Relaxed structures: Ge3Si5

A uniaxial stress strained Ge3Si5 along [100]. Positive strain is tensile. Indices refer to the conventional cell of the ordered crystal (Pm). On the hexagonal axes of the simpler crystal in which Si and Ge aren't told apart, [100] is of the type <10-10>. The atoms and the rest of the lattice relaxed, so that the only stress is the imposed one.

Ge3Si5 (Pm), relaxed in PBE (GPAW):
{"group": "Pm", "cell": {"a": 6.8, "b": 3.929, "c": 12.968, "beta": 90.01}, "sites": [["Ge", "1a", 0.3275, 0, 0.7159], ["Ge", "1a", 0.6618, 0, 0.9724], ["Ge", "1a", 0.6653, 0, 0.7817], ["Ge", "1b", 0.8347, 0.5, 0.5262], ["Ge", "1b", 0.8391, 0.5, 0.0364], ["Ge", "1b", 0.8393, 0.5, 0.718], ["Si", "1a", 0.3274, 0, 0.0339], ["Si", "1a", 0.3318, 0, 0.2185], ["Si", "1a", 0.3322, 0, 0.527], ["Si", "1a", 0.6609, 0, 0.4651], ["Si", "1a", 0.6644, 0, 0.2808], ["Si", "1b", 0.1684, 0.5, 0.7847], ["Si", "1b", 0.1686, 0.5, 0.2809], ["Si", "1b", 0.1715, 0.5, 0.9696], ["Si", "1b", 0.1727, 0.5, 0.4648], ["Si", "1b", 0.8344, 0.5, 0.2241]]}

Ge3Si5 (Pm), -0.8% uniaxial strain along [100], relaxed in PBE (GPAW):
{"group": "Pm", "cell": {"a": 6.748, "b": 3.936, "c": 12.979, "beta": 90.01}, "sites": [["Ge", "1a", 0.3269, 0, 0.7158], ["Ge", "1a", 0.6624, 0, 0.9722], ["Ge", "1a", 0.6658, 0, 0.7819], ["Ge", "1b", 0.8342, 0.5, 0.5262], ["Ge", "1b", 0.8387, 0.5, 0.0366], ["Ge", "1b", 0.8389, 0.5, 0.7178], ["Si", "1a", 0.327, 0, 0.034], ["Si", "1a", 0.3313, 0, 0.2183], ["Si", "1a", 0.3316, 0, 0.5272], ["Si", "1a", 0.6612, 0, 0.465], ["Si", "1a", 0.6647, 0, 0.2809], ["Si", "1b", 0.1689, 0.5, 0.7848], ["Si", "1b", 0.1691, 0.5, 0.281], ["Si", "1b", 0.1721, 0.5, 0.9695], ["Si", "1b", 0.1732, 0.5, 0.4647], ["Si", "1b", 0.834, 0.5, 0.2241]]}

Ge3Si5 (Pm), -1.6% uniaxial strain along [100], relaxed in PBE (GPAW):
{"group": "Pm", "cell": {"a": 6.694, "b": 3.945, "c": 12.99, "beta": 90.01}, "sites": [["Ge", "1a", 0.3262, 0, 0.7157], ["Ge", "1a", 0.6631, 0, 0.9721], ["Ge", "1a", 0.6664, 0, 0.782], ["Ge", "1b", 0.8336, 0.5, 0.5263], ["Ge", "1b", 0.8382, 0.5, 0.0368], ["Ge", "1b", 0.8384, 0.5, 0.7176], ["Si", "1a", 0.3265, 0, 0.0341], ["Si", "1a", 0.3308, 0, 0.2182], ["Si", "1a", 0.3311, 0, 0.5273], ["Si", "1a", 0.6616, 0, 0.4648], ["Si", "1a", 0.6652, 0, 0.281], ["Si", "1b", 0.1694, 0.5, 0.785], ["Si", "1b", 0.1697, 0.5, 0.2812], ["Si", "1b", 0.1727, 0.5, 0.9694], ["Si", "1b", 0.1737, 0.5, 0.4646], ["Si", "1b", 0.8335, 0.5, 0.224]]}

Ge3Si5 (Pm), -2.4% uniaxial strain along [100], relaxed in PBE (GPAW):
{"group": "Pm", "cell": {"a": 6.639, "b": 3.956, "c": 12.996, "beta": 90.01}, "sites": [["Ge", "1a", 0.3253, 0, 0.7155], ["Ge", "1a", 0.6638, 0, 0.972], ["Ge", "1a", 0.6672, 0, 0.7821], ["Ge", "1b", 0.8329, 0.5, 0.5262], ["Ge", "1b", 0.8376, 0.5, 0.037], ["Ge", "1b", 0.8377, 0.5, 0.7173], ["Si", "1a", 0.3259, 0, 0.0343], ["Si", "1a", 0.33, 0, 0.2182], ["Si", "1a", 0.3303, 0, 0.5274], ["Si", "1a", 0.6621, 0, 0.4647], ["Si", "1a", 0.6657, 0, 0.281], ["Si", "1b", 0.1701, 0.5, 0.7852], ["Si", "1b", 0.1704, 0.5, 0.2813], ["Si", "1b", 0.1735, 0.5, 0.9694], ["Si", "1b", 0.1745, 0.5, 0.4645], ["Si", "1b", 0.833, 0.5, 0.224]]}

Ge3Si5 (Pm), -2.4% uniaxial strain along [100], other dimensions held, relaxed in PBE (GPAW):
{"group": "Pm", "cell": {"a": 6.639, "b": 3.929, "c": 12.962, "beta": 90.01}, "sites": [["Ge", "1a", 0.3257, 0, 0.7155], ["Ge", "1a", 0.6634, 0, 0.9719], ["Ge", "1a", 0.6667, 0, 0.7821], ["Ge", "1b", 0.8333, 0.5, 0.5263], ["Ge", "1b", 0.838, 0.5, 0.037], ["Ge", "1b", 0.8381, 0.5, 0.7173], ["Si", "1a", 0.3262, 0, 0.0342], ["Si", "1a", 0.3304, 0, 0.2181], ["Si", "1a", 0.3308, 0, 0.5275], ["Si", "1a", 0.6618, 0, 0.4647], ["Si", "1a", 0.6654, 0, 0.2811], ["Si", "1b", 0.1697, 0.5, 0.7852], ["Si", "1b", 0.17, 0.5, 0.2813], ["Si", "1b", 0.1731, 0.5, 0.9693], ["Si", "1b", 0.1742, 0.5, 0.4645], ["Si", "1b", 0.8333, 0.5, 0.2239]]}
